Crystal record: Ru4AgGa5 (P4/mmm)

Ru4AgGa5 was modelled from Ru4AuGa5 (P4/mmm) by replacing Au by Ag.

Method
Structure relaxed by r2SCAN in our DFT code. Also run on that structure: the hybrid HSE06 (our DFT code). Relaxed separately: PBEsol (our DFT code) and the machine-learned potential PET-MAD-S 1.6.

Computing times, on virtual CPUs of a shared AMD EPYC server
Method | k-points | One run
r2SCAN (our DFT code) | 10×10×2 | 59 s on 1 CPU
r2SCAN (VASP) | 10×10×2 | not given
PBEsol (our DFT code) | 10×10×2 | 28 s on 1 CPU
r2SCAN+SOC (our DFT code) | 10×10×2 | 61 s on 2 CPUs
HSE06 (our DFT code) | 10×10×2 | 48 s on 6 CPUs
HISS (our DFT code) | 10×10×2 | 42 s on 6 CPUs
PET-MAD-S 1.6 | n/a | under 1 s on 1 CPU
One run is the wall time to compute the 10-atom cell from scratch, at fixed geometry with those k-points, plus any analysis of its bands, orbitals and charges, which differs between methods.

HSE06 tends to make a metal's bands too wide and its moments too large, so a GGA is often nearer to measurement. The density of states is a broadened average over interpolated bands, and can be 20% or more from the value at the Fermi level itself.

Structure
{"space_group": "P4/mmm (No. 123)", "abc_angstrom": [3.053, 3.053, 15.085], "angles": [90, 90, 90], "sites": [["Ga", "1d", 0.5, 0.5, 0.5], ["Ga", "2h", 0.5, 0.5, 0.118], ["Ga", "2h", 0.5, 0.5, 0.3061], ["Ru", "2g", 0, 0, 0.2034], ["Ru", "2g", 0, 0, 0.4018], ["Ag", "1a", 0, 0, 0]]}

Properties
Property | Method and value
Formation energy (eV/atom) | r2SCAN gives −0.258, PBEsol gives −0.253, PET-MAD-S 1.6 gives −0.283
Volume per atom (Å³) | r2SCAN gives 14.06, PBEsol gives 13.89, PET-MAD-S 1.6 gives 14.05
Bulk modulus (GPa) | PBEsol gives 186, PET-MAD-S 1.6 gives 154
Density of states at E_F (states/eV per atom) | r2SCAN gives 0.55, HSE06 gives 0.32, PBEsol gives 0.61
Shear modulus (GPa) | PBEsol gives 63, PET-MAD-S 1.6 gives 69
Debye temperature from elasticity (K) | PBEsol gives 346, PET-MAD-S 1.6 gives 359

It has no band gap in r2SCAN, and the states at the Fermi level are mainly Ru d. It has none in HSE06 or HISS either.

Stability
At 0 K, PBEsol finds no imaginary vibration at the zone centre.